Relaxed structures: Sc6In2O

Films of Sc6In2O with (111) faces were cut to different thicknesses. Each has the bulk's composition, and bare surfaces. Indices refer to the conventional cell of the ordered crystal (Fm-3m). The in-plane lattice was held at the bulk's, and all atoms relaxed.

Sc6In2O (Fm-3m), relaxed in r2SCAN+D3(BJ):
{"group": "Fm-3m", "cell": {"a": 8.918}, "sites": [["In", "8c", 0.25, 0.25, 0.25], ["O", "4a", 0, 0, 0], ["Sc", "24e", 0, 0, 0.2473]]}

The (111) surface of Sc6In2O (Fm-3m), 5.1 Å film, relaxed in r2SCAN:
9
Lattice="6.3456 0 0 -3.1728 5.4955 0 0 0 15.5632" pbc="T T F"
Sc -1.536 2.777 6.433
Sc 1.536 2.777 6.433
Sc 0 5.437 6.433
In 0 0 6.593
O 0 3.664 7.782
In 3.173 1.832 8.971
Sc 0 1.89 9.13
Sc -1.536 4.55 9.13
Sc 1.536 4.55 9.13

The (111) surface of Sc6In2O (Fm-3m), 5.1 Å film, relaxed in PBEsol:
9
Lattice="6.2781 0 0 -3.1391 5.437 0 0 0 15.5632" pbc="T T F"
Sc -1.517 2.749 6.454
Sc 1.517 2.749 6.454
Sc 0 5.376 6.454
In 0 0 6.609
O 0 3.625 7.782
In 3.139 1.812 8.954
Sc 0 1.873 9.109
Sc -1.517 4.501 9.109
Sc 1.517 4.501 9.109

The (111) surface of Sc6In2O (Fm-3m), 5.1 Å film, relaxed in r2SCAN+D3(BJ):
9
Lattice="6.3062 0 0 -3.1531 5.4614 0 0 0 15.5632" pbc="T T F"
Sc -1.53 2.758 6.431
Sc 1.53 2.758 6.431
Sc 0 5.407 6.431
In 0 0 6.586
O 0 3.641 7.782
In 3.153 1.82 8.977
Sc 0 1.874 9.132
Sc -1.53 4.524 9.132
Sc 1.53 4.524 9.132

The (111) surface of Sc6In2O (Fm-3m), 10.3 Å film, relaxed in r2SCAN:
18
Lattice="6.3456 0 0 -3.1728 5.4955 0 0 0 20.6896" pbc="T T F"
Sc -1.543 2.773 6.419
Sc 1.543 2.773 6.419
Sc 0 5.446 6.419
In 0 0 6.483
O 0 3.664 7.783
Sc 0 1.849 9.036
In 3.173 1.832 9.001
Sc -1.571 4.571 9.036
Sc 1.571 4.571 9.036
Sc 1.602 0.925 11.654
Sc 4.744 0.925 11.654
Sc 3.173 3.646 11.654
In 0 3.664 11.689
O 3.173 1.832 12.906
In 0 0 14.207
Sc 3.173 0.05 14.27
Sc 1.629 2.723 14.27
Sc 4.716 2.723 14.27

The (111) surface of Sc6In2O (Fm-3m), 10.3 Å film, relaxed in PBEsol:
18
Lattice="6.2781 0 0 -3.1391 5.437 0 0 0 20.6896" pbc="T T F"
In 0 0 6.517
Sc -1.524 2.745 6.482
Sc 1.524 2.745 6.482
Sc 0 5.385 6.482
O 0 3.625 7.805
In 3.139 1.812 9.019
Sc 0 1.831 9.052
Sc -1.553 4.521 9.052
Sc 1.553 4.521 9.052
Sc 1.586 0.916 11.638
Sc 4.692 0.916 11.638
Sc 3.139 3.606 11.638
In 0 3.625 11.67
O 3.139 1.812 12.885
In 0 0 14.172
Sc 3.139 0.052 14.208
Sc 1.615 2.692 14.208
Sc 4.663 2.692 14.208

The (111) surface of Sc6In2O (Fm-3m), 10.3 Å film, relaxed in r2SCAN+D3(BJ):
18
Lattice="6.3062 0 0 -3.1531 5.4614 0 0 0 20.6896" pbc="T T F"
Sc -1.537 2.753 6.427
Sc 1.537 2.753 6.427
Sc 0 5.416 6.427
In 0 0 6.491
O 0 3.641 7.788
Sc 0 1.836 9.043
In 3.153 1.82 9.008
Sc -1.563 4.544 9.043
Sc 1.563 4.544 9.043
Sc 1.59 0.918 11.647
Sc 4.716 0.918 11.647
Sc 3.153 3.626 11.647
In 0 3.641 11.682
O 3.153 1.82 12.902
In 0 0 14.199
Sc 3.153 0.045 14.263
Sc 1.616 2.708 14.263
Sc 4.691 2.708 14.263

The (111) surface of Sc6In2O (Fm-3m), 15.4 Å film, relaxed in r2SCAN:
27
Lattice="6.3456 0 0 -3.1728 5.4955 0 0 0 25.816" pbc="T T F"
Sc -1.544 2.772 6.393
Sc 1.544 2.772 6.393
Sc 0 5.447 6.393
In 0 0 6.46
O 0 3.664 7.751
In 3.173 1.832 8.974
Sc 0 1.851 9.015
Sc -1.57 4.57 9.015
Sc 1.57 4.57 9.015
Sc 1.608 0.928 11.633
Sc 4.738 0.928 11.633
Sc 3.173 3.639 11.633
In 0 3.664 11.617
O 3.173 1.832 12.908
In 0 0 14.199
Sc 3.173 0.025 14.183
Sc 1.608 2.735 14.183
Sc 4.738 2.735 14.183
Sc 0 1.813 16.801
In 3.173 1.832 16.842
Sc -1.603 4.589 16.801
Sc 1.603 4.589 16.801
O 0 0 18.065
Sc 1.544 0.892 19.423
Sc 4.801 0.892 19.423
In 0 3.664 19.357
Sc 3.173 3.712 19.423

The (111) surface of Sc6In2O (Fm-3m), 15.4 Å film, relaxed in PBEsol:
27
Lattice="6.2781 0 0 -3.1391 5.437 0 0 0 25.816" pbc="T T F"
In 0 0 6.523
Sc -1.527 2.743 6.484
Sc 1.527 2.743 6.484
Sc 0 5.388 6.484
O 0 3.625 7.8
In 3.139 1.812 9.02
Sc 0 1.832 9.059
Sc -1.552 4.521 9.059
Sc 1.552 4.521 9.059
Sc 1.591 0.919 11.649
Sc 4.687 0.919 11.649
In 0 3.625 11.629
Sc 3.139 3.6 11.649
O 3.139 1.812 12.908
In 0 0 14.187
Sc 3.139 0.025 14.167
Sc 1.591 2.706 14.167
Sc 4.687 2.706 14.167
Sc 0 1.792 16.757
In 3.139 1.812 16.796
Sc -1.587 4.541 16.757
Sc 1.587 4.541 16.757
O 0 0 18.016
Sc 1.527 0.881 19.332
Sc 4.751 0.881 19.332
In 0 3.625 19.294
Sc 3.139 3.674 19.332

The (111) surface of Sc6In2O (Fm-3m), 15.4 Å film, relaxed in r2SCAN+D3(BJ):
27
Lattice="6.3062 0 0 -3.1531 5.4614 0 0 0 25.816" pbc="T T F"
Sc -1.538 2.753 6.415
Sc 1.538 2.753 6.415
Sc 0 5.417 6.415
In 0 0 6.481
O 0 3.641 7.77
Sc 0 1.837 9.036
In 3.153 1.82 8.995
Sc -1.562 4.543 9.036
Sc 1.562 4.543 9.036
Sc 1.595 0.921 11.637
Sc 4.711 0.921 11.637
In 0 3.641 11.623
Sc 3.153 3.62 11.637
O 3.153 1.82 12.908
In 0 0 14.193
Sc 3.153 0.021 14.179
Sc 1.595 2.72 14.179
Sc 4.711 2.72 14.179
Sc 0 1.804 16.78
In 3.153 1.82 16.821
Sc -1.591 4.559 16.78
Sc 1.591 4.559 16.78
O 0 0 18.046
In 0 3.641 19.335
Sc 1.538 0.888 19.401
Sc 4.768 0.888 19.401
Sc 3.153 3.685 19.401

The (111) surface of Sc6In2O (Fm-3m), 20.5 Å film, relaxed in r2SCAN:
36
Lattice="6.3456 0 0 -3.1728 5.4955 0 0 0 30.9424" pbc="T T F"
In 0 0 6.431
Sc -1.544 2.772 6.364
Sc 1.544 2.772 6.364
Sc 0 5.446 6.364
O 0 3.664 7.724
In 3.173 1.832 8.947
Sc 0 1.85 8.985
Sc -1.571 4.571 8.985
Sc 1.571 4.571 8.985
Sc 1.607 0.928 11.607
Sc 4.739 0.928 11.607
Sc 3.173 3.64 11.607
In 0 3.664 11.588
O 3.173 1.832 12.878
In 0 0 14.173
Sc 3.173 0.025 14.161
Sc 1.608 2.735 14.161
Sc 4.738 2.735 14.161
Sc 0 1.807 16.781
In 3.173 1.832 16.77
Sc -1.608 4.592 16.781
Sc 1.608 4.592 16.781
O 0 0 18.064
Sc 1.566 0.904 19.335
Sc 4.78 0.904 19.335
Sc 3.173 3.687 19.335
In 0 3.664 19.355
In 0 0 21.996
Sc -1.571 2.757 21.957
Sc 1.571 2.757 21.957
Sc 0 5.478 21.957
O 0 3.664 23.218
In 3.173 1.832 24.511
Sc 0 1.881 24.578
Sc -1.544 4.555 24.578
Sc 1.544 4.555 24.578

The (111) surface of Sc6In2O (Fm-3m), 20.5 Å film, relaxed in PBEsol:
36
Lattice="6.2781 0 0 -3.1391 5.437 0 0 0 30.9424" pbc="T T F"
In 0 0 6.522
Sc -1.526 2.743 6.485
Sc 1.526 2.743 6.485
Sc 0 5.387 6.485
O 0 3.625 7.801
In 3.139 1.812 9.021
Sc 0 1.832 9.058
Sc -1.553 4.521 9.058
Sc 1.553 4.521 9.058
In 0 3.625 11.629
Sc 1.591 0.919 11.65
Sc 4.687 0.919 11.65
Sc 3.139 3.6 11.65
O 3.139 1.812 12.908
In 0 0 14.188
Sc 3.139 0.025 14.174
Sc 1.591 2.706 14.174
Sc 4.687 2.706 14.174
Sc 0 1.787 16.769
In 3.139 1.812 16.755
Sc -1.591 4.543 16.769
Sc 1.591 4.543 16.769
O 0 0 18.035
Sc 1.548 0.894 19.292
Sc 4.73 0.894 19.292
In 0 3.625 19.313
Sc 3.139 3.649 19.292
In 0 0 21.922
Sc -1.553 2.728 21.885
Sc 1.553 2.728 21.885
Sc 0 5.418 21.885
O 0 3.625 23.141
In 3.139 1.812 24.421
Sc 0 1.862 24.458
Sc -1.526 4.506 24.458
Sc 1.526 4.506 24.458

The (111) surface of Sc6In2O (Fm-3m), 20.5 Å film, relaxed in r2SCAN+D3(BJ):
36
Lattice="6.3062 0 0 -3.1531 5.4614 0 0 0 30.9424" pbc="T T F"
Sc -1.538 2.753 6.402
Sc 1.538 2.753 6.402
Sc 0 5.417 6.402
In 0 0 6.468
O 0 3.641 7.759
Sc 0 1.836 9.022
In 3.153 1.82 8.983
Sc -1.563 4.543 9.022
Sc 1.563 4.543 9.022
Sc 1.594 0.92 11.626
Sc 4.712 0.92 11.626
In 0 3.641 11.61
Sc 3.153 3.621 11.626
O 3.153 1.82 12.893
In 0 0 14.181
Sc 3.153 0.021 14.171
Sc 1.595 2.72 14.171
Sc 4.712 2.72 14.171
Sc 0 1.8 16.771
In 3.153 1.82 16.762
Sc -1.595 4.562 16.771
Sc 1.595 4.562 16.771
O 0 0 18.049
Sc 1.559 0.9 19.316
Sc 4.747 0.9 19.316
In 0 3.641 19.333
Sc 3.153 3.661 19.316
Sc -1.563 2.738 21.921
Sc 1.563 2.738 21.921
Sc 0 5.446 21.921
In 0 0 21.959
O 0 3.641 23.184
In 3.153 1.82 24.475
Sc 0 1.865 24.54
Sc -1.538 4.529 24.54
Sc 1.538 4.529 24.54
